Relaxed structures: MnNi3

In MnNi3, every Ni atom was replaced by Fe or Pd. Each began in the structure of MnNi3, and the atoms and the lattice relaxed within its symmetry.

MnNi3 (Pm-3m), spin-polarized, relaxed in revTPSS (VASP):
{"group": "Pm-3m", "cell": {"a": 3.512}, "sites": [["Mn", "1a", 0, 0, 0], ["Ni", "3c", 0, 0.5, 0.5]]}

MnFe3 (Pm-3m), spin-polarized, relaxed in PBEsol (our DFT code) (doubtful):
{"group": "Pm-3m", "cell": {"a": 3.461}, "sites": [["Fe", "3c", 0, 0.5, 0.5], ["Mn", "1a", 0, 0, 0]]}

MnFe3 (Pm-3m), spin-polarized, relaxed in revTPSS (VASP):
{"group": "Pm-3m", "cell": {"a": 3.629}, "sites": [["Fe", "3c", 0, 0.5, 0.5], ["Mn", "1a", 0, 0, 0]]}

MnFe3 (Pm-3m), spin-polarized, relaxed in HSE06 (our DFT code):
{"group": "Pm-3m", "cell": {"a": 3.785}, "sites": [["Fe", "3c", 0, 0.5, 0.5], ["Mn", "1a", 0, 0, 0]]}

MnPd3 (Pm-3m), spin-polarized, relaxed in revTPSS (VASP):
{"group": "Pm-3m", "cell": {"a": 3.863}, "sites": [["Mn", "1a", 0, 0, 0], ["Pd", "3c", 0, 0.5, 0.5]]}

MnPd3 (Pm-3m), spin-polarized, relaxed in HSE06 (our DFT code):
{"group": "Pm-3m", "cell": {"a": 3.924}, "sites": [["Mn", "1a", 0, 0, 0], ["Pd", "3c", 0, 0.5, 0.5]]}

MnPd3 (Pm-3m), held on the lattice of MnNi3, spin-polarized, relaxed in r2SCAN (our DFT code):
{"group": "Pm-3m", "cell": {"a": 3.548}, "sites": [["Mn", "1a", 0, 0, 0], ["Pd", "3c", 0, 0.5, 0.5]]}

MnPd3 (Pm-3m), held on the lattice of MnNi3, spin-polarized, relaxed in PBEsol (our DFT code):
{"group": "Pm-3m", "cell": {"a": 3.504}, "sites": [["Mn", "1a", 0, 0, 0], ["Pd", "3c", 0, 0.5, 0.5]]}

MnPd3 (Pm-3m), held on the lattice of MnNi3, spin-polarized, relaxed in revTPSS (VASP):
{"group": "Pm-3m", "cell": {"a": 3.511}, "sites": [["Mn", "1a", 0, 0, 0], ["Pd", "3c", 0, 0.5, 0.5]]}

MnPd3 (Pm-3m), held on the lattice of MnNi3, spin-polarized, relaxed in HSE06 (our DFT code):
{"group": "Pm-3m", "cell": {"a": 3.593}, "sites": [["Mn", "1a", 0, 0, 0], ["Pd", "3c", 0, 0.5, 0.5]]}
